Relaxed structures: Hf3SSe3Te2

In Hf3SSe3Te2, every Hf atom was replaced by Ti, Ge or Sn. Each began in the structure of Hf3SSe3Te2, and the atoms and the lattice relaxed within its symmetry.

Hf3SSe3Te2 (P3m1), relaxed in r2SCAN+D3(BJ) (VASP):
{"group": "P3m1", "cell": {"a": 3.788, "c": 19.125}, "sites": [["Hf", "1b", "1/3", "2/3", 0.3276], ["Hf", "1b", "1/3", "2/3", 0.6757], ["Hf", "1b", "1/3", "2/3", 0.9928], ["S", "1a", 0, 0, 0.2579], ["Se", "1a", 0, 0, 0.9149], ["Se", "1c", "2/3", "1/3", 0.4091], ["Se", "1c", "2/3", "1/3", 0.7536], ["Te", "1a", 0, 0, 0.5786], ["Te", "1c", "2/3", "1/3", 0.0899]]}

Hf3SSe3Te2 (P3m1), relaxed in rev-vdW-DF2 (VASP):
{"group": "P3m1", "cell": {"a": 3.765, "c": 19.052}, "sites": [["Hf", "1b", "1/3", "2/3", 0.3276], ["Hf", "1b", "1/3", "2/3", 0.6755], ["Hf", "1b", "1/3", "2/3", 0.9928], ["S", "1a", 0, 0, 0.2561], ["Se", "1a", 0, 0, 0.9128], ["Se", "1c", "2/3", "1/3", 0.4113], ["Se", "1c", "2/3", "1/3", 0.7556], ["Te", "1a", 0, 0, 0.5761], ["Te", "1c", "2/3", "1/3", 0.0922]]}

Hf3SSe3Te2 (P3m1), relaxed in r2SCAN+rVV10 (VASP):
{"group": "P3m1", "cell": {"a": 3.794, "c": 19.153}, "sites": [["Hf", "1b", "1/3", "2/3", 0.3276], ["Hf", "1b", "1/3", "2/3", 0.6757], ["Hf", "1b", "1/3", "2/3", 0.9928], ["S", "1a", 0, 0, 0.2579], ["Se", "1a", 0, 0, 0.9149], ["Se", "1c", "2/3", "1/3", 0.4091], ["Se", "1c", "2/3", "1/3", 0.7536], ["Te", "1a", 0, 0, 0.5786], ["Te", "1c", "2/3", "1/3", 0.0898]]}

Ti3SSe3Te2 (P3m1), relaxed in rev-vdW-DF2 (VASP):
{"group": "P3m1", "cell": {"a": 3.563, "c": 18.686}, "sites": [["S", "1a", 0, 0, 0.2553], ["Se", "1a", 0, 0, 0.9132], ["Se", "1c", "2/3", "1/3", 0.4099], ["Se", "1c", "2/3", "1/3", 0.7566], ["Te", "1a", 0, 0, 0.5778], ["Te", "1c", "2/3", "1/3", 0.0919], ["Ti", "1b", "1/3", "2/3", 0.3256], ["Ti", "1b", "1/3", "2/3", 0.6781], ["Ti", "1b", "1/3", "2/3", 0.9916]]}

Ge3SSe3Te2 (P3m1), relaxed in rev-vdW-DF2 (VASP):
{"group": "P3m1", "cell": {"a": 3.594, "c": 19.113}, "sites": [["Ge", "1b", "1/3", "2/3", 0.3282], ["Ge", "1b", "1/3", "2/3", 0.681], ["Ge", "1b", "1/3", "2/3", 0.9883], ["S", "1a", 0, 0, 0.2553], ["Se", "1a", 0, 0, 0.9102], ["Se", "1c", "2/3", "1/3", 0.4085], ["Se", "1c", "2/3", "1/3", 0.7591], ["Te", "1a", 0, 0, 0.5684], ["Te", "1c", "2/3", "1/3", 0.1009]]}

Sn3SSe3Te2 (P3m1), relaxed in rev-vdW-DF2 (VASP):
{"group": "P3m1", "cell": {"a": 3.9, "c": 18.763}, "sites": [["S", "1a", 0, 0, 0.2513], ["Se", "1a", 0, 0, 0.9074], ["Se", "1c", "2/3", "1/3", 0.4129], ["Se", "1c", "2/3", "1/3", 0.7618], ["Sn", "1b", "1/3", "2/3", 0.3281], ["Sn", "1b", "1/3", "2/3", 0.6766], ["Sn", "1b", "1/3", "2/3", 0.9929], ["Te", "1a", 0, 0, 0.5745], ["Te", "1c", "2/3", "1/3", 0.0946]]}

Sn3SSe3Te2 (P3m1), relaxed in r2SCAN+rVV10 (VASP):
{"group": "P3m1", "cell": {"a": 3.885, "c": 19.122}, "sites": [["S", "1a", 0, 0, 0.2547], ["Se", "1a", 0, 0, 0.9123], ["Se", "1c", "2/3", "1/3", 0.4092], ["Se", "1c", "2/3", "1/3", 0.757], ["Sn", "1b", "1/3", "2/3", 0.3281], ["Sn", "1b", "1/3", "2/3", 0.6751], ["Sn", "1b", "1/3", "2/3", 0.9943], ["Te", "1a", 0, 0, 0.5789], ["Te", "1c", "2/3", "1/3", 0.0904]]}

Ti3SSe3Te2 (P3m1), held on the lattice of Hf3SSe3Te2, relaxed in r2SCAN+D3(BJ) (VASP):
{"group": "P3m1", "cell": {"a": 3.788, "c": 19.123}, "sites": [["S", "1a", 0, 0, 0.264], ["Se", "1a", 0, 0, 0.9201], ["Se", "1c", "2/3", "1/3", 0.4037], ["Se", "1c", "2/3", "1/3", 0.7485], ["Te", "1a", 0, 0, 0.5855], ["Te", "1c", "2/3", "1/3", 0.0831], ["Ti", "1b", "1/3", "2/3", 0.3264], ["Ti", "1b", "1/3", "2/3", 0.6787], ["Ti", "1b", "1/3", "2/3", 0.9899]]}

Ti3SSe3Te2 (P3m1), held on the lattice of Hf3SSe3Te2, relaxed in rev-vdW-DF2 (VASP):
{"group": "P3m1", "cell": {"a": 3.765, "c": 19.047}, "sites": [["S", "1a", 0, 0, 0.2632], ["Se", "1a", 0, 0, 0.9188], ["Se", "1c", "2/3", "1/3", 0.4061], ["Se", "1c", "2/3", "1/3", 0.7494], ["Te", "1a", 0, 0, 0.5829], ["Te", "1c", "2/3", "1/3", 0.0852], ["Ti", "1b", "1/3", "2/3", 0.3265], ["Ti", "1b", "1/3", "2/3", 0.678], ["Ti", "1b", "1/3", "2/3", 0.99]]}
